Relaxed structures: GeSi2N4

A uniaxial stress strained GeSi2N4 along [010]. Positive strain is tensile. Indices refer to the conventional cell of the ordered crystal (Pm). On the hexagonal axes of the simpler crystal in which Si and Ge aren't told apart, [010] is of the type <0001>. The atoms and the rest of the lattice relaxed, so that the only stress is the imposed one.

GeSi2N4 (Pm), +0.5% uniaxial strain along [010], relaxed in PBE (VASP):
{"group": "Pm", "cell": {"a": 7.777, "b": 2.999, "c": 7.808, "beta": 119.67}, "sites": [["Ge", "1a", 0.401, 0, 0.1726], ["Ge", "1a", 0.8295, 0, 0.2296], ["N", "1a", 0.0295, 0, 0.6958], ["N", "1a", 0.305, 0, 0.3474], ["N", "1a", 0.6598, 0, 0.9574], ["N", "1a", 0.6704, 0, 0.3426], ["N", "1b", 0.3152, 0.5, 0.018], ["N", "1b", 0.333, 0.5, 0.6685], ["N", "1b", 0.7045, 0.5, 0.6733], ["N", "1b", 0.9827, 0.5, 0.299], ["Si", "1a", 0.7706, 0, 0.5979], ["Si", "1b", 0.1702, 0.5, 0.7623], ["Si", "1b", 0.2382, 0.5, 0.415], ["Si", "1b", 0.5906, 0.5, 0.8206]]}

GeSi2N4 (Pm), +1% uniaxial strain along [010], relaxed in PBE (VASP):
{"group": "Pm", "cell": {"a": 7.769, "b": 3.014, "c": 7.801, "beta": 119.67}, "sites": [["Ge", "1a", 0.4007, 0, 0.1725], ["Ge", "1a", 0.8296, 0, 0.2293], ["N", "1a", 0.03, 0, 0.6963], ["N", "1a", 0.3045, 0, 0.3475], ["N", "1a", 0.6598, 0, 0.9569], ["N", "1a", 0.6704, 0, 0.3426], ["N", "1b", 0.3151, 0.5, 0.0185], ["N", "1b", 0.333, 0.5, 0.6686], ["N", "1b", 0.7049, 0.5, 0.6732], ["N", "1b", 0.9822, 0.5, 0.2986], ["Si", "1a", 0.7707, 0, 0.598], ["Si", "1b", 0.1701, 0.5, 0.7625], ["Si", "1b", 0.238, 0.5, 0.4148], ["Si", "1b", 0.5909, 0.5, 0.8206]]}

GeSi2N4 (Pm), +1.5% uniaxial strain along [010], relaxed in PBE (VASP):
{"group": "Pm", "cell": {"a": 7.762, "b": 3.029, "c": 7.794, "beta": 119.66}, "sites": [["Ge", "1a", 0.4004, 0, 0.1725], ["Ge", "1a", 0.8298, 0, 0.2291], ["N", "1a", 0.0304, 0, 0.6968], ["N", "1a", 0.304, 0, 0.3475], ["N", "1a", 0.6599, 0, 0.9564], ["N", "1a", 0.6704, 0, 0.3425], ["N", "1b", 0.3151, 0.5, 0.0191], ["N", "1b", 0.333, 0.5, 0.6686], ["N", "1b", 0.7053, 0.5, 0.6731], ["N", "1b", 0.9817, 0.5, 0.2981], ["Si", "1a", 0.7709, 0, 0.5982], ["Si", "1b", 0.1701, 0.5, 0.7628], ["Si", "1b", 0.2378, 0.5, 0.4146], ["Si", "1b", 0.5912, 0.5, 0.8206]]}

GeSi2N4 (Pm), +1.5% uniaxial strain along [010], other dimensions held, relaxed in PBE (VASP):
{"group": "Pm", "cell": {"a": 7.785, "b": 3.029, "c": 7.815, "beta": 119.67}, "sites": [["Ge", "1a", 0.4006, 0, 0.173], ["Ge", "1a", 0.8293, 0, 0.2288], ["N", "1a", 0.0307, 0, 0.6971], ["N", "1a", 0.3034, 0, 0.3472], ["N", "1a", 0.6599, 0, 0.9562], ["N", "1a", 0.6704, 0, 0.3427], ["N", "1b", 0.3157, 0.5, 0.0192], ["N", "1b", 0.333, 0.5, 0.6685], ["N", "1b", 0.7053, 0.5, 0.673], ["N", "1b", 0.9815, 0.5, 0.2983], ["Si", "1a", 0.7714, 0, 0.5982], ["Si", "1b", 0.1707, 0.5, 0.7632], ["Si", "1b", 0.2373, 0.5, 0.4145], ["Si", "1b", 0.591, 0.5, 0.8201]]}
